Relaxed structures: LuN

The outermost plane of Lu on both faces of a (001) film of LuN was replaced by Sc, Ti or La. The film has 8 atoms in its cell. They relaxed, at the in-plane lattice that an earlier step gave it.

A (001) film of LuN, about 10 Å thick, relaxed in PBE (VASP):
8
Lattice="3.3605 0 0 0 3.3605 0 0 0 20.1283" pbc="T T F"
Lu 0 0 6.563
N 1.68 1.68 6.584
N 0 0 8.857
Lu 1.68 1.68 8.875
Lu 0 0 11.253
N 1.68 1.68 11.271
N 0 0 13.544
Lu 1.68 1.68 13.566

A (001) film of LuN, about 10 Å thick, with Sc for the outermost Lu, relaxed in PBE (VASP):
8
Lattice="3.3605 0 0 0 3.3605 0 0 0 20.0034" pbc="T T F"
Sc 0 0 6.593
N 1.68 1.68 6.563
N 0 0 8.781
Lu 1.68 1.68 8.802
Lu 0 0 11.202
N 1.68 1.68 11.222
N 0 0 13.441
Sc 1.68 1.68 13.411

A (001) film of LuN, about 10 Å thick, with Ti for the outermost Lu, relaxed in PBE (VASP):
8
Lattice="3.3605 0 0 0 3.3605 0 0 0 20.0034" pbc="T T F"
N 1.68 1.68 6.62
Ti 0 0 6.779
N 0 0 8.743
Lu 1.68 1.68 8.833
Lu 0 0 11.17
N 1.68 1.68 11.261
Ti 1.68 1.68 13.224
N 0 0 13.383

A (001) film of LuN, about 10 Å thick, with La for the outermost Lu, relaxed in PBE (VASP):
8
Lattice="3.3605 0 0 0 3.3605 0 0 0 20.0034" pbc="T T F"
La 0 0 6.19
N 1.68 1.68 6.55
N 0 0 8.805
Lu 1.68 1.68 8.821
Lu 0 0 11.182
N 1.68 1.68 11.199
N 0 0 13.453
La 1.68 1.68 13.813
